Relaxed structures: Sc2Pt3Si2

Films of Sc2Pt3Si2 with (010) faces were cut to different thicknesses. Each has the bulk's composition, and bare surfaces. The in-plane lattice was held at the bulk's, and all atoms relaxed.

Sc2Pt3Si2 (Pbam), relaxed in PBEsol (GPAW):
{"group": "Pbam", "cell": {"a": 6.338, "b": 8.665, "c": 4.029}, "sites": [["Pt", "2a", 0, 0, 0], ["Pt", "4h", 0.1911, 0.4148, 0.5], ["Sc", "4g", 0.1091, 0.6694, 0], ["Si", "4h", 0.0755, 0.1516, 0.5]]}

The (010) surface of Sc2Pt3Si2 (Pbam), 4.3 Å film, relaxed in PBEsol (GPAW):
7
Lattice="4.0284 0 0 0 6.3387 0 0 0 15.9315" pbc="T T F"
Si 2.014 0.264 6.519
Sc 0 2.502 6.657
Pt 2.014 4.396 7.479
Pt 0 0 7.966
Pt 2.014 1.943 8.452
Sc 0 3.837 9.274
Si 2.014 6.074 9.413

The (010) surface of Sc2Pt3Si2 (Pbam), 8.7 Å film, relaxed in PBEsol (GPAW):
14
Lattice="4.0284 0 0 0 6.3387 0 0 0 20.2576" pbc="T T F"
Si 2.014 0.381 6.554
Sc 0 2.542 6.689
Pt 2.014 4.345 7.386
Pt 0 0.027 7.966
Pt 2.014 1.938 8.745
Si 2.014 5.905 9.266
Sc 0 3.878 9.47
Sc 0 0.709 10.788
Si 2.014 2.736 10.992
Pt 2.014 5.107 11.513
Pt 0 3.196 12.292
Pt 2.014 1.176 12.871
Sc 0 5.712 13.568
Si 2.014 3.55 13.704

The (010) surface of Sc2Pt3Si2 (Pbam), 13.0 Å film, relaxed in PBEsol (GPAW):
21
Lattice="4.0284 0 0 0 6.3387 0 0 0 24.5838" pbc="T T F"
Si 2.014 0.361 6.553
Sc 0 2.524 6.687
Pt 2.014 4.335 7.39
Pt 0 0.018 7.965
Pt 2.014 1.927 8.734
Si 2.014 5.903 9.269
Sc 0 3.872 9.448
Sc 0 0.687 10.812
Si 2.014 2.682 10.985
Pt 2.014 5.135 11.548
Pt 0 3.169 12.292
Pt 2.014 1.203 13.036
Si 2.014 3.657 13.599
Sc 0 5.652 13.771
Sc 0 2.467 15.136
Si 2.014 0.436 15.315
Pt 2.014 4.412 15.85
Pt 0 6.32 16.618
Pt 2.014 2.004 17.194
Sc 0 3.815 17.897
Si 2.014 5.978 18.031
